Orthorhombic In2B2NAs3 from first principles

In2B2NAs3 was derived from Ga2B2NAs3 (Amm2; itself made from GaAs by substitution) by replacing Ga by In.

Our DFT code relaxed the cell in r2SCAN, with our DFT code's soft PAW datasets, plane waves to 500 eV, Gaussian smearing of 0.1 eV. A copy was also relaxed with the hybrid HSE06 (our DFT code) and PBEsol (our DFT code).

Computing times, on virtual CPUs of a shared AMD EPYC server
Method | k-points | One run
r2SCAN (our DFT code) | 10×6×6 | 1.9 min on 1 CPU
r2SCAN (VASP) | 10×6×6 | not given
PBEsol (our DFT code) | 10×6×6 | 72 s on 1 CPU
rSCAN (VASP) | 10×6×6 | not given
HSE06 (our DFT code) | 8×5×5 | 2.1 min on 4 CPUs
One run is the wall time to compute the 8-atom cell from scratch, at fixed geometry with those k-points, plus any analysis of its bands, orbitals and charges, which differs between methods.

The cell's proportions changed by 70% as it relaxed. A machine-learned potential finds that this structure, once disturbed, distorts and gains at least 140 meV per atom. HSE06 tends to make a metal's bands too wide and its moments too large, so a GGA is often nearer to measurement. The density of states is a broadened average over interpolated bands, and can be 20% or more from the value at the Fermi level itself.

Formation energy (eV/atom): r2SCAN gives 0.183, HSE06 gives 0.273, PBEsol gives 0.200
Volume per atom (Å³): r2SCAN gives 18.02, HSE06 gives 18.75, PBEsol gives 17.55
Density of states at E_F (states/eV per atom): r2SCAN gives 0.36, HSE06 gives 0.25, PBEsol gives 0.40
Highest phonon at Γ (cm⁻¹): HSE06 gives 1110, PBEsol gives 1153

It has no band gap in r2SCAN. It has none in HSE06 either. With 14×8×8 k-points in place of 10×6×6, r2SCAN gives a density of states at E_F of 0.45 states/eV per atom. The machine-learned potential MACE-MPA-0 has no result, as it relaxes the parent to another structure.

At 0 K, PBEsol finds it unstable, with imaginary vibration at the zone centre (down to 168i cm⁻¹). In r2SCAN it is unstable against its elements.

data_In2B2NAs3
_symmetry_space_group_name_H-M 'Amm2'
_symmetry_Int_Tables_number 38
_cell_length_a 2.724
_cell_length_b 7.453
_cell_length_c 14.203
_cell_angle_alpha 90
_cell_angle_beta 90
_cell_angle_gamma 90
loop_
_atom_site_label
_atom_site_fract_x
_atom_site_fract_y
_atom_site_fract_z
B1 0 0 0.0096
B2 0 0 0.4625
N1 0.5 0 0.4228
In1 0.5 0.2002 0.2818
As1 0 0.2523 0.074
As2 0.5 0 0.8934